Computed properties of Sn2WMoS8 (P-6m2)

The starting structure is that of MoS2 (P6_3/mmc), with 1/2 of the Mo replaced by Sn and 1/4 of the Mo replaced by W in one ordered arrangement.

The geometry is from r2SCAN+rVV10 (our DFT code, 500 eV cutoff) under symmetry constraints. Values from rVV10 (our DFT code) and BEEF-vdW (VASP) follow a separate relaxation.

Computing times, on virtual CPUs of a shared AMD EPYC server
Method | k-points | One run
r2SCAN+rVV10 (our DFT code) | 8×8×1 | 36 s on 1 CPU
r2SCAN+rVV10 (VASP) | 8×8×1 | not given
rVV10 (our DFT code) | 8×8×1 | 27 s on 1 CPU
BEEF-vdW (VASP) | 8×8×1 | not given
MS2 (GPAW) | 8×8×1 | not given
M08-HX (VASP) | 5×5×1 | not given
HSE06 (our DFT code) | 4×4×1 | 46 s on 1 CPU
HSE06 (VASP) | 4×4×1 | not given
One run is the wall time to compute the 12-atom cell from scratch, at fixed geometry with those k-points, plus any analysis of its bands, orbitals and charges, which differs between methods. Semilocal runs correct the energies, forces and stresses of HSE06 (our DFT code) and HSE06 (VASP) for a coarse k-mesh, and a single run's time leaves them out.

The formation energy's elemental references include the S8 molecule. BEEF-vdW is a GGA with nonlocal correlation for dispersion forces, fitted with surface chemistry in mind.

data_Sn2WMoS8
_symmetry_space_group_name_H-M 'P-6m2'
_symmetry_Int_Tables_number 187
_cell_length_a 3.374
_cell_length_b 3.374
_cell_length_c 24.595
_cell_angle_alpha 90
_cell_angle_beta 90
_cell_angle_gamma 120
loop_
_atom_site_label
_atom_site_fract_x
_atom_site_fract_y
_atom_site_fract_z
S1 0.6667 0.3333 0.1844
S2 0.3333 0.6667 0.061
S3 0.6667 0.3333 0.3168
S4 0.3333 0.6667 0.4391
Mo1 0.6667 0.3333 0.5
Sn1 0.3333 0.6667 0.2506
W1 0.6667 0.3333 0

Sn has 6 S at 2.54 Å; Mo has 6 S at 2.46 Å; W has 6 S at 2.46 Å.

Property | Method and value
Formation energy (eV/atom) | r2SCAN+rVV10 gives −0.548, rVV10 gives −0.469, BEEF-vdW gives −0.399

At 0 K, rVV10 finds it unstable, with imaginary vibration at the zone centre (down to 34i cm⁻¹).